YSc2In2N5 (I4mm)

The starting structure is that of ScN (Fm-3m), with 2/5 of the Sc replaced by In and 1/5 of the Sc replaced by Y in one ordered arrangement.

Method
The geometry is from PBE (Quantum ESPRESSO, 50 Ry cutoff) under symmetry constraints. Values from the machine-learned potential PET-OMat-S follow a separate relaxation.

Computing times, on virtual CPUs of a shared server
Method | k-points | One run
PBE (Quantum ESPRESSO) | 7×7×7 | 2.8 min on 8 CPUs
revTPSS (VASP) | 7×7×7 | not given
PET-OMat-S | n/a | under 1 s on 1 CPU
One run is the wall time to compute the 10-atom cell from scratch, at fixed geometry with those k-points, plus any analysis of its bands, orbitals and charges, which differs between methods.

Properties
Property | Method and value
Band gap (eV) | PBE gives 0.67
Formation energy (eV/atom) | PBE gives −0.927, PET-OMat-S gives −0.981
Volume per atom (Å³) | PBE gives 12.83, PET-OMat-S gives 12.85
Bulk modulus (GPa) | PET-OMat-S gives 164
Shear modulus (GPa) | PET-OMat-S gives 104
Debye temperature from elasticity (K) | PET-OMat-S gives 578
Highest TO phonon at Γ (cm⁻¹) | PET-OMat-S gives 595

In PBE the gap is direct; the valence edge is mainly N p; the conduction edge is mainly Sc d, Y d and In s.

Stability
At 0 K, PBE in the program VASP finds no imaginary vibration at the zone centre.

Structure
The crystal is tetragonal (I4mm). Its primitive cell in fractional coordinates:
a, b, c = 3.31, 3.31, 11.94 Å; α, β, γ = 97.97°, 82.03°, 90°
N 0.096 0.904 0.808
N 0.7067 0.2933 0.5865
N 0.3021 0.6979 0.3957
N 0.9012 0.0988 0.1976
N 0.4987 0.5013 0.0026
Sc 0.9968 0.0032 0.0063
Sc 0.8027 0.1973 0.3946
Y 0.2003 0.7997 0.5993
In 0.5959 0.4041 0.8081
In 0.3994 0.6006 0.2012

Y has 6 N at 2.35 to 2.44 Å; Sc has 6 N at 2.24 to 2.34 Å; In has 6 N at 2.28 to 2.59 Å.